Sc6TeSSe (Cm)

Sc6TeSSe was built from Sc6Te2Se (C2/m) by replacing 50% of the Te by S in an ordered pattern.

r2SCAN: meta-GGA DFT (VASP), gave the structure
PBEsol: plane-wave DFT (VASP), relaxed for itself
PET-MAD-S 1.6: machine-learned potential, relaxed for itself

Computing times, on virtual CPUs of a shared Intel Xeon server
Method | k-points | One run
r2SCAN (VASP) | 9×9×4 | not given
r2SCAN (GPAW) | 9×9×4 | 61 min on 8 CPUs
PBEsol (VASP) | 9×9×4 | not given
PET-MAD-S 1.6 | n/a | under 1 s on 1 CPU
One run is the wall time to compute the 9-atom cell from scratch, at fixed geometry with those k-points, plus any analysis of its bands, orbitals and charges, which differs between methods.

The formation energy's elemental references include the S8 molecule. The density of states is a broadened average over interpolated bands, and can be 20% or more from the value at the Fermi level itself.

The crystal is monoclinic (Cm). Its primitive cell in JSON:
{"lattice_angstrom": [[5.7369, -1.8585, 0.0273], [5.7369, 1.8585, 0.0273], [-0.5047, 0.0, 9.0409]], "species": ["Sc", "Sc", "Sc", "Sc", "Sc", "Sc", "Se", "S", "Te"], "fractional": [[0.0458, 0.0458, 0.2942], [0.9259, 0.9259, 0.7266], [0.3552, 0.3552, 0.0457], [0.6517, 0.6517, 0.9125], [0.3601, 0.3601, 0.4635], [0.6424, 0.6424, 0.5591], [0.0099, 0.0099, 0.0008], [0.2626, 0.2626, 0.7469], [0.7465, 0.7465, 0.2509]]}

Method | Formation energy (eV/atom) | Volume per atom (Å³) | Bulk modulus (GPa) | Density of states within 0.4 eV of E_F (states/eV per atom)
r2SCAN | −1.104 | 21.43 | n/a | 0.81
PBEsol | −1.049 | 20.58 | n/a | 0.91
PET-MAD-S 1.6 | −1.113 | 21.27 | 71 | n/a

It has no band gap in r2SCAN, and the states at the Fermi level are mainly Sc d.

At 0 K, PET-MAD-S 1.6 finds no imaginary vibration in a supercell of 72 atoms. Its r2SCAN energy of mixing from Sc6Te2Se and Sc6S2Se in the C2/m structure is +10 meV/atom.